Relaxed structures: Nb4AsP3

A uniaxial stress strained Nb4AsP3 along [010]. Positive strain is tensile. Indices refer to the conventional cell of the ordered crystal (C2). On the tetragonal axes of the simpler crystal in which P and As aren't told apart, [010] is of the type <001>. The atoms and the rest of the lattice relaxed, so that the only stress is the imposed one.

Nb4AsP3 (C2), +1% uniaxial strain along [010], relaxed in PBEsol (VASP):
{"group": "C2", "cell": {"a": 4.725, "b": 11.472, "c": 4.725, "beta": 90.4}, "sites": [["As", "2b", 0, 0.5841, 0.5], ["Nb", "2a", 0, 0.4976, 0], ["Nb", "2b", 0, 0.9978, 0.5], ["Nb", "4c", 0.2447, 0.2521, 0.7552], ["P", "2a", 0, 0.0817, 0], ["P", "4c", 0.2481, 0.8326, 0.748]]}

Nb4AsP3 (C2), +2% uniaxial strain along [010], relaxed in PBEsol (VASP):
{"group": "C2", "cell": {"a": 4.713, "b": 11.585, "c": 4.713, "beta": 90.35}, "sites": [["As", "2b", 0, 0.5845, 0.5], ["Nb", "2a", 0, 0.4972, 0], ["Nb", "2b", 0, 0.9975, 0.5], ["Nb", "4c", 0.2449, 0.2518, 0.7551], ["P", "2a", 0, 0.0819, 0], ["P", "4c", 0.2481, 0.8329, 0.748]]}

Nb4AsP3 (C2), +3% uniaxial strain along [010], relaxed in PBEsol (VASP):
{"group": "C2", "cell": {"a": 4.701, "b": 11.699, "c": 4.701, "beta": 90.3}, "sites": [["As", "2b", 0, 0.5848, 0.5], ["Nb", "2a", 0, 0.4968, 0], ["Nb", "2b", 0, 0.9972, 0.5], ["Nb", "4c", 0.245, 0.2516, 0.755], ["P", "2a", 0, 0.0822, 0], ["P", "4c", 0.2481, 0.8332, 0.748]]}

Nb4AsP3 (C2), +3% uniaxial strain along [010], other dimensions held, relaxed in PBEsol (VASP):
{"group": "C2", "cell": {"a": 4.738, "b": 11.699, "c": 4.737, "beta": 90.45}, "sites": [["As", "2b", 0, 0.5846, 0.5], ["Nb", "2a", 0, 0.497, 0], ["Nb", "2b", 0, 0.9974, 0.5], ["Nb", "4c", 0.2449, 0.2517, 0.7551], ["P", "2a", 0, 0.082, 0], ["P", "4c", 0.2482, 0.833, 0.7481]]}
